Relaxed structures: Ag4PdCuSn2

In Ag4PdCuSn2, one Pd atom in 4 was replaced by Zn or Au. All runs used one cell of 32 atoms, in which the atoms and the lattice relaxed.

Zn substituting for Pd in Ag4PdCuSn2 (Pm), 1 in 4, relaxed in PBEsol:
32
Lattice="5.016 4.6379 5.8835 -5.016 4.6379 -5.8835 -5.0068 -4.6379 5.8759" pbc="T T T"
Cu -4.194 4.638 -4.412
Ag -5.833 2.355 -1.437
Zn -4.228 4.638 -1.341
Ag -3.358 2.396 0.032
Sn -1.471 4.638 -0.001
Cu -4.203 0 1.434
Ag -5.79 2.312 1.434
Ag -0.802 2.294 1.481
Cu -4.19 4.638 1.482
Ag -0.802 6.982 1.48
Cu 0.811 4.638 1.561
Ag -6.724 0 2.892
Ag -1.581 0 2.93
Sn -3.406 2.334 2.933
Sn 1.602 2.376 2.94
Ag -1.579 4.638 2.926
Sn 1.602 6.9 2.94
Pd -4.145 0 4.238
Ag -5.866 -2.32 4.379
Ag -5.866 2.32 4.379
Ag -0.817 2.283 4.446
Pd -4.117 4.638 4.355
Pd 0.911 4.638 4.485
Sn -1.647 4.638 5.843
Ag -3.426 -2.341 5.908
Sn -1.849 0 5.898
Ag 1.658 2.242 5.915
Ag -3.426 2.341 5.908
Sn 3.397 4.638 5.856
Ag -0.774 2.326 7.318
Ag -1.574 0 8.763
Sn 1.61 2.304 8.817

Au substituting for Pd in Ag4PdCuSn2 (Pm), 1 in 4, relaxed in PBEsol:
32
Lattice="5.0121 4.6521 5.8812 -5.0121 4.6521 -5.8812 -5.0061 -4.6521 5.8764" pbc="T T T"
Cu -4.194 4.652 -4.394
Ag -5.869 2.323 -1.451
Au -4.161 4.652 -1.451
Sn -1.539 4.652 -0.01
Ag -3.366 2.327 0.064
Ag -5.798 2.326 1.441
Cu -4.203 0 1.464
Ag -0.797 2.311 1.474
Cu -4.184 4.652 1.482
Cu 0.808 4.652 1.507
Ag -0.797 6.993 1.474
Ag -6.643 0 2.883
Ag -1.634 0 2.897
Sn -3.424 2.337 2.95
Sn 1.598 2.388 2.941
Ag -1.598 4.652 2.903
Sn 1.598 6.916 2.941
Pd -4.133 0 4.326
Ag -5.866 -2.326 4.399
Ag -5.866 2.326 4.399
Ag -0.857 2.329 4.43
Pd -4.109 4.652 4.372
Pd 0.9 4.652 4.432
Ag -3.411 -2.343 5.923
Sn -1.757 0 5.887
Ag -3.411 2.343 5.923
Ag 1.647 2.325 5.946
Sn -1.644 4.652 5.853
Sn 3.404 4.652 5.851
Ag -0.786 2.327 7.322
Ag -1.568 0 8.775
Sn 1.588 2.315 8.831
